Relaxed structures: W4MoS7Se3

Sheets with different numbers of layers were taken from layered W4MoS7Se3, stacked as in the bulk. Each sheet stands free in vacuum, and its atoms and in-plane lattice relaxed.

W4MoS7Se3 (Cm), relaxed in rVV10:
{"group": "Cm", "cell": {"a": 27.672, "b": 3.258, "c": 6.628, "beta": 101.62}, "sites": [["Mo", "2a", 0.3002, 0.5, 0.5945], ["S", "2a", 0.0516, 0, 0.3401], ["S", "2a", 0.1838, 0.5, 0.1194], ["S", "2a", 0.2519, 0, 0.7447], ["S", "2a", 0.2835, 0, 0.3129], ["S", "2a", 0.3496, 0.5, 0.9437], ["S", "2a", 0.3826, 0.5, 0.5164], ["S", "2a", 0.481, 0, 0.7184], ["Se", "2a", 0.084, 0, 0.8905], ["Se", "2a", 0.1507, 0.5, 0.5678], ["Se", "2a", 0.4486, 0, 0.17], ["W", "2a", 0.1008, 0.5, 0.1961], ["W", "2a", 0.2021, 0, 0.3982], ["W", "2a", 0.3987, 0, 0.7973], ["W", "2a", 0.4995, 0.5, 0.997]]}

A sheet of W4MoS7Se3 (Cm), 1 layer, relaxed in r2SCAN+D3(BJ):
15
Lattice="3.2113 0 0 -1.6056 13.8756 0 0 0 16.5092" pbc="T T F"
Se 0 9.244 6.545
Se 1.606 0.929 6.551
S 0 3.726 6.707
S 1.606 6.454 6.711
S 1.606 12.023 6.765
W 1.606 2.809 8.248
W 1.606 8.286 8.248
W 0 0.011 8.275
Mo 0 5.556 8.265
W 0 11.09 8.284
S 1.606 0.964 9.788
S 0 3.707 9.807
S 1.606 6.471 9.815
S 0 9.209 9.781
Se 1.606 12.025 10.001

A sheet of W4MoS7Se3 (Cm), 1 layer, relaxed in rVV10:
15
Lattice="3.2544 0 0 -1.6272 14.0592 0 0 0 16.5092" pbc="T T F"
Se 1.627 0.941 6.517
Se 0 9.366 6.51
S 0 3.776 6.685
S 1.627 6.538 6.689
S 1.627 12.183 6.744
W 1.627 2.847 8.248
W 1.627 8.394 8.249
W 0 0.011 8.276
Mo 0 5.63 8.266
W 0 11.236 8.284
S 1.627 0.978 9.811
S 0 3.756 9.83
S 1.627 6.556 9.838
S 0 9.331 9.804
Se 1.627 12.184 10.038

A sheet of W4MoS7Se3 (Cm), 2 layers, relaxed in r2SCAN+D3(BJ):
30
Lattice="3.2101 0 0 -1.6051 13.8733 0 0 0 22.8863" pbc="T T F"
Se 1.605 0.941 6.545
Se 0 9.231 6.552
S 0 3.733 6.723
S 1.605 6.45 6.732
S 1.605 12.021 6.752
W 0 0.014 8.261
W 1.605 2.809 8.259
Mo 0 5.557 8.287
W 1.605 8.285 8.263
W 0 11.087 8.274
S 1.605 0.953 9.783
S 0 3.703 9.821
S 1.605 6.474 9.838
S 0 9.216 9.79
Se 1.605 12.03 9.98
Se 1.605 2.706 12.92
Se 0 11.013 12.94
S 0 5.507 13.066
S 1.605 8.239 13.08
S 1.605 13.8 13.14
W 0 1.792 14.645
W 1.605 4.589 14.608
Mo 0 7.333 14.629
W 1.605 10.059 14.635
W 0 12.868 14.662
S 1.605 2.749 16.155
S 0 5.483 16.168
S 1.605 8.238 16.187
S 0 10.988 16.167
Se 1.605 13.807 16.376

A sheet of W4MoS7Se3 (Cm), 2 layers, relaxed in rVV10:
30
Lattice="3.2567 0 0 -1.6283 14.0714 0 0 0 22.8863" pbc="T T F"
Se 1.628 0.96 6.494
Se 0 9.363 6.504
S 0 3.791 6.688
S 1.628 6.544 6.699
S 1.628 12.195 6.714
W 0 0.018 8.244
W 1.628 2.853 8.245
Mo 0 5.64 8.276
W 1.628 8.404 8.251
W 0 11.248 8.258
S 1.628 0.969 9.79
S 0 3.758 9.832
S 0 9.352 9.798
S 1.628 6.569 9.852
Se 1.628 12.206 9.999
Se 1.628 2.741 12.898
Se 0 11.165 12.925
S 0 5.585 13.054
S 1.628 8.354 13.072
S 1.628 13.994 13.134
W 1.628 4.654 14.619
Mo 0 7.435 14.643
W 0 1.816 14.66
W 1.628 10.197 14.655
W 0 13.049 14.679
S 1.628 2.788 16.189
S 0 5.558 16.202
S 1.628 8.349 16.225
S 0 11.142 16.206
Se 1.628 14.003 16.427
